Relaxed structures: Cu2Al3

In Cu2Al3, one Al atom in 27 (11-fold site) was replaced by Na or Hf. All runs used one cell of 45 atoms, in which the atoms and the lattice relaxed.

Na substituting for Al (11-fold site) in Cu2Al3 (P-3m1), 1 in 27, relaxed in r2SCAN:
{"group": "R3m", "cell": {"a": 12.361, "c": 15.003}, "sites": [["Al", "3a", 0, 0, 0.6615], ["Al", "3a", 0, 0, 0.9912], ["Al", "9b", 0.1056, 0.5528, 0.8927], ["Al", "9b", 0.1102, 0.5551, 0.5612], ["Al", "9b", 0.1107, 0.2213, 0.5619], ["Al", "9b", 0.2194, 0.1097, 0.7784], ["Al", "9b", 0.2212, 0.1106, 0.1147], ["Al", "9b", 0.2217, 0.1109, 0.4466], ["Al", "18c", 0.0025, 0.3347, 0.9939], ["Cu", "3a", 0, 0, 0.153], ["Cu", "3a", 0, 0, 0.4999], ["Cu", "3a", 0, 0, 0.8302], ["Cu", "9b", 0.1026, 0.5513, 0.0619], ["Cu", "9b", 0.109, 0.5545, 0.3918], ["Cu", "9b", 0.111, 0.5555, 0.7239], ["Cu", "18c", 0.0017, 0.3342, 0.4963], ["Na", "3a", 0, 0, 0.3233]]}

Na substituting for Al (11-fold site) in Cu2Al3 (P-3m1), 1 in 27, relaxed in PBEsol:
{"group": "R3m", "cell": {"a": 12.349, "c": 14.975}, "sites": [["Al", "3a", 0, 0, 0.6613], ["Al", "3a", 0, 0, 0.9908], ["Al", "9b", 0.1061, 0.5531, 0.8934], ["Al", "9b", 0.11, 0.555, 0.5616], ["Al", "9b", 0.1107, 0.2213, 0.5624], ["Al", "9b", 0.2194, 0.1097, 0.7784], ["Al", "9b", 0.2211, 0.1106, 0.446], ["Al", "9b", 0.2213, 0.1107, 0.1145], ["Al", "18c", 0.002, 0.3344, 0.9935], ["Cu", "3a", 0, 0, 0.1524], ["Cu", "3a", 0, 0, 0.4997], ["Cu", "3a", 0, 0, 0.8297], ["Cu", "9b", 0.1024, 0.5512, 0.0624], ["Cu", "9b", 0.109, 0.5545, 0.3926], ["Cu", "9b", 0.1108, 0.5554, 0.7247], ["Cu", "18c", 0.0015, 0.334, 0.4957], ["Na", "3a", 0, 0, 0.323]]}

Na substituting for Al (11-fold site) in Cu2Al3 (P-3m1), 1 in 27, relaxed in HSE06:
{"group": "R3m", "cell": {"a": 12.452, "c": 15.06}, "sites": [["Al", "3a", 0, 0, 0.6609], ["Al", "3a", 0, 0, 0.9902], ["Al", "9b", 0.1046, 0.5523, 0.8932], ["Al", "9b", 0.1102, 0.5551, 0.5619], ["Al", "9b", 0.1107, 0.2214, 0.5626], ["Al", "9b", 0.2195, 0.1097, 0.7783], ["Al", "9b", 0.2209, 0.1104, 0.1157], ["Al", "9b", 0.2218, 0.1109, 0.447], ["Al", "18c", 0.0027, 0.3347, 0.9931], ["Cu", "3a", 0, 0, 0.1521], ["Cu", "3a", 0, 0, 0.4993], ["Cu", "3a", 0, 0, 0.8289], ["Cu", "9b", 0.103, 0.5515, 0.0626], ["Cu", "9b", 0.1087, 0.5543, 0.3928], ["Cu", "9b", 0.1111, 0.5555, 0.7247], ["Cu", "18c", 0.0018, 0.3343, 0.4952], ["Na", "3a", 0, 0, 0.3225]]}

Hf substituting for Al (11-fold site) in Cu2Al3 (P-3m1), 1 in 27, relaxed in r2SCAN:
{"group": "R3m", "cell": {"a": 12.345, "c": 15.114}, "sites": [["Al", "3a", 0, 0, 0.6644], ["Al", "3a", 0, 0, 0.9921], ["Al", "9b", 0.1051, 0.5525, 0.891], ["Al", "9b", 0.1091, 0.5546, 0.5612], ["Al", "9b", 0.1108, 0.2217, 0.5629], ["Al", "9b", 0.2178, 0.1089, 0.4438], ["Al", "9b", 0.2206, 0.1103, 0.7785], ["Al", "9b", 0.2212, 0.1106, 0.1142], ["Al", "18c", 0.001, 0.3334, 0.9943], ["Cu", "3a", 0, 0, 0.1535], ["Cu", "3a", 0, 0, 0.5071], ["Cu", "3a", 0, 0, 0.8317], ["Cu", "9b", 0.1037, 0.5518, 0.0589], ["Cu", "9b", 0.1084, 0.5542, 0.3933], ["Cu", "9b", 0.1098, 0.5549, 0.7231], ["Cu", "18c", 0.0006, 0.3348, 0.1636], ["Hf", "3a", 0, 0, 0.3233]]}

Hf substituting for Al (11-fold site) in Cu2Al3 (P-3m1), 1 in 27, relaxed in PBEsol:
{"group": "R3m", "cell": {"a": 12.332, "c": 15.079}, "sites": [["Al", "3a", 0, 0, 0.664], ["Al", "3a", 0, 0, 0.9917], ["Al", "9b", 0.1055, 0.5527, 0.8919], ["Al", "9b", 0.1089, 0.5544, 0.5617], ["Al", "9b", 0.1108, 0.2216, 0.5634], ["Al", "9b", 0.2173, 0.1087, 0.4427], ["Al", "9b", 0.2206, 0.1103, 0.7785], ["Al", "9b", 0.2211, 0.1105, 0.1148], ["Al", "18c", 0.0001, 0.3341, 0.6604], ["Cu", "3a", 0, 0, 0.1528], ["Cu", "3a", 0, 0, 0.5063], ["Cu", "3a", 0, 0, 0.831], ["Cu", "9b", 0.1035, 0.5518, 0.0596], ["Cu", "9b", 0.1083, 0.5542, 0.3942], ["Cu", "9b", 0.1096, 0.5548, 0.724], ["Cu", "18c", 0.0007, 0.3324, 0.496], ["Hf", "3a", 0, 0, 0.3231]]}

Hf substituting for Al (11-fold site) in Cu2Al3 (P-3m1), 1 in 27, relaxed in HSE06:
{"group": "R3m", "cell": {"a": 12.433, "c": 15.18}, "sites": [["Al", "3a", 0, 0, 0.664], ["Al", "3a", 0, 0, 0.9909], ["Al", "9b", 0.1056, 0.5528, 0.8917], ["Al", "9b", 0.1085, 0.5542, 0.5619], ["Al", "9b", 0.1108, 0.2216, 0.5641], ["Al", "9b", 0.2164, 0.1082, 0.4423], ["Al", "9b", 0.2207, 0.1103, 0.1152], ["Al", "9b", 0.2208, 0.1104, 0.7789], ["Al", "18c", 0.0012, 0.3337, 0.9935], ["Cu", "3a", 0, 0, 0.1506], ["Cu", "3a", 0, 0, 0.507], ["Cu", "3a", 0, 0, 0.8305], ["Cu", "9b", 0.1028, 0.5514, 0.0604], ["Cu", "9b", 0.1082, 0.5541, 0.3948], ["Cu", "9b", 0.1093, 0.5546, 0.7239], ["Cu", "18c", 0.0004, 0.3321, 0.4958], ["Hf", "3a", 0, 0, 0.3218]]}
